Relaxed structures: Au2SnSb2

One point defect at a time was put into Au2SnSb2: Sn vacancy; Au vacancy; Cu interstitial. The perfect cell has 35 atoms. Its lattice was held, and the atoms relaxed.

Au2SnSb2 (R-3m), relaxed in r2SCAN:
{"group": "R-3m", "cell": {"a": 4.15, "c": 24.232}, "sites": [["Au", "6c", 0, 0, 0.3967], ["Sb", "6c", 0, 0, 0.2062], ["Sn", "3a", 0, 0, 0]]}

Au2SnSb2 (R-3m), relaxed in PBEsol:
{"group": "R-3m", "cell": {"a": 4.12, "c": 23.983}, "sites": [["Au", "6c", 0, 0, 0.3969], ["Sb", "6c", 0, 0, 0.2078], ["Sn", "3a", 0, 0, 0]]}

A neutral Sn vacancy in Au2SnSb2 (R-3m), 35-atom cell, relaxed in r2SCAN:
{"group": "R-3", "cell": {"a": 10.979, "c": 24.232}, "sites": [["Au", "6c", 0, 0, 0.3982], ["Au", "18f", 0.0372, 0.8541, 0.0472], ["Au", "18f", 0.0512, 0.8158, 0.2712], ["Sb", "6c", 0, 0, 0.2047], ["Sb", "18f", 0.048, 0.8112, 0.4646], ["Sb", "18f", 0.0485, 0.8121, 0.876], ["Sn", "18f", 0.0517, 0.8089, 0.6642]]}

A neutral Sn vacancy in Au2SnSb2 (R-3m), 35-atom cell, relaxed in PBEsol:
{"group": "R-3", "cell": {"a": 10.901, "c": 23.983}, "sites": [["Au", "6c", 0, 0, 0.3993], ["Au", "18f", 0.0371, 0.1845, 0.047], ["Au", "18f", 0.0586, 0.2426, 0.2688], ["Sb", "6c", 0, 0, 0.2067], ["Sb", "18f", 0.0272, 0.233, 0.4595], ["Sb", "18f", 0.0487, 0.239, 0.8783], ["Sn", "18f", 0.053, 0.2398, 0.6659]]}

A neutral Au vacancy in Au2SnSb2 (R-3m), 35-atom cell, relaxed in r2SCAN:
{"group": "R3", "cell": {"a": 10.979, "c": 24.232}, "sites": [["Au", "3a", 0, 0, 0.461], ["Au", "9b", 0.0447, 0.8097, 0.1296], ["Au", "9b", 0.0488, 0.8072, 0.9203], ["Au", "9b", 0.1408, 0.4235, 0.2547], ["Au", "9b", 0.1514, 0.4302, 0.4596], ["Sb", "3a", 0, 0, 0.0623], ["Sb", "3a", 0, 0, 0.6486], ["Sb", "9b", 0.0439, 0.8019, 0.7271], ["Sb", "9b", 0.0451, 0.8058, 0.3196], ["Sb", "9b", 0.1417, 0.4313, 0.651], ["Sb", "9b", 0.143, 0.4258, 0.0647], ["Sn", "3a", 0, 0, 0.8591], ["Sn", "9b", 0.0466, 0.8119, 0.5255], ["Sn", "9b", 0.1297, 0.4147, 0.8527]]}

A neutral Au vacancy in Au2SnSb2 (R-3m), 35-atom cell, relaxed in PBEsol:
{"group": "R3", "cell": {"a": 10.901, "c": 23.983}, "sites": [["Au", "3a", 0, 0, 0.9682], ["Au", "9b", 0.0468, 0.2326, 0.6367], ["Au", "9b", 0.0545, 0.2444, 0.8402], ["Au", "9b", 0.1412, 0.7156, 0.1746], ["Au", "9b", 0.1422, 0.712, 0.9651], ["Sb", "3a", 0, 0, 0.3635], ["Sb", "3a", 0, 0, 0.7819], ["Sb", "9b", 0.0464, 0.2367, 0.446], ["Sb", "9b", 0.0504, 0.2418, 0.0284], ["Sb", "9b", 0.1304, 0.7068, 0.3669], ["Sb", "9b", 0.1447, 0.7088, 0.7784], ["Sn", "3a", 0, 0, 0.57], ["Sn", "9b", 0.0479, 0.2473, 0.2408], ["Sn", "9b", 0.1485, 0.7194, 0.5702]]}

A neutral Cu interstitial in Au2SnSb2 (R-3m), 35-atom cell, relaxed in r2SCAN:
{"group": "R-3", "cell": {"a": 10.979, "c": 24.232}, "sites": [["Au", "6c", 0, 0, 0.1084], ["Au", "18f", 0.0451, 0.8055, 0.77], ["Au", "18f", 0.0511, 0.8134, 0.5629], ["Cu", "3a", 0, 0, 0], ["Sb", "6c", 0, 0, 0.293], ["Sb", "18f", 0.0477, 0.8105, 0.3728], ["Sb", "18f", 0.0496, 0.8007, 0.9569], ["Sn", "3b", 0, 0, 0.5], ["Sn", "18f", 0.047, 0.8086, 0.1687]]}

A neutral Cu interstitial in Au2SnSb2 (R-3m), 35-atom cell, relaxed in PBEsol:
{"group": "R-3", "cell": {"a": 10.901, "c": 23.983}, "sites": [["Au", "6c", 0, 0, 0.3916], ["Au", "18f", 0.0445, 0.2386, 0.2699], ["Au", "18f", 0.0509, 0.2374, 0.063], ["Cu", "3b", 0, 0, 0.5], ["Sb", "6c", 0, 0, 0.2087], ["Sb", "18f", 0.0481, 0.2373, 0.8743], ["Sb", "18f", 0.0495, 0.2484, 0.456], ["Sn", "3a", 0, 0, 0], ["Sn", "18f", 0.0465, 0.239, 0.6683]]}
